Computed properties of Ni4Mo3WS16 (C2)

Ni4Mo3WS16 was modelled from NiWO4 (P2/c) by replacing 75% of the W by Mo in an ordered pattern, then replacing O by S.

Method
VASP relaxed the cell in r2SCAN, with PBE PAW potentials (S, Ni, Mo_sv, W_sv), a 520 eV cutoff, Gaussian smearing of 0.1 eV. A copy was also relaxed with PBEsol (VASP) and BEEF-vdW (VASP).

Computing times, on virtual CPUs of a shared Intel Xeon server
Method | k-points | One run
r2SCAN (VASP) | 5×5×5 | 11 min on 16 CPUs
PBEsol (VASP) | 5×5×5 | 3.2 min on 16 CPUs
BEEF-vdW (VASP) | 5×5×5 | 5.9 min on 16 CPUs
LAK (VASP) | 5×5×5 | 14 min on 16 CPUs
HSE06 (VASP) | 3×3×3 | 1.7 h on 16 CPUs
HSE12 (VASP) | 3×3×3 | 2 h on 16 CPUs
One run is the wall time to compute the 24-atom cell from scratch, at fixed geometry with those k-points, plus any analysis of its bands, orbitals and charges, which differs between methods.

The properties listed below are for a state with no moment on Ni. The formation energy's elemental references include the S8 molecule. BEEF-vdW is a GGA with nonlocal correlation for dispersion forces, fitted with surface chemistry in mind. The density of states is a broadened average over interpolated bands, and can be 20% or more from the value at the Fermi level itself.

Properties
Formation energy (eV/atom): r2SCAN gives −0.430, PBEsol gives −0.447, BEEF-vdW gives −0.345
Volume per atom (Å³): r2SCAN gives 16.46, PBEsol gives 15.77, BEEF-vdW gives 16.96
Density of states within 0.4 eV of E_F (states/eV per atom): r2SCAN gives 0.57, PBEsol gives 0.56, BEEF-vdW gives 0.63

It has no band gap in r2SCAN, and the states at the Fermi level are mainly S p and Ni d.

Structure
data_Ni4Mo3WS16
_symmetry_space_group_name_H-M 'C2'
_symmetry_Int_Tables_number 5
_cell_length_a 10.238
_cell_length_b 13.224
_cell_length_c 7.702
_cell_angle_alpha 90
_cell_angle_beta 130.75
_cell_angle_gamma 90
loop_
_atom_site_label
_atom_site_fract_x
_atom_site_fract_y
_atom_site_fract_z
S1 0.2757 0.3271 0.3322
S2 0.2071 0.3178 0.6852
S3 0.0154 0.4299 0.8122
S4 0.4473 0.4249 0.1625
S5 0.4351 0.184 0.1751
S6 0.0321 0.1784 0.8147
S7 0.1964 0.0699 0.6889
S8 0.2932 0.0658 0.3316
Ni1 0.2725 0.8086 0.0023
Ni2 0 0.4427 0.5
Ni3 0 0.9414 0.5
Mo1 0 0.5728 0
W1 0 0.0479 0
Mo2 0.2674 0.1912 0.5477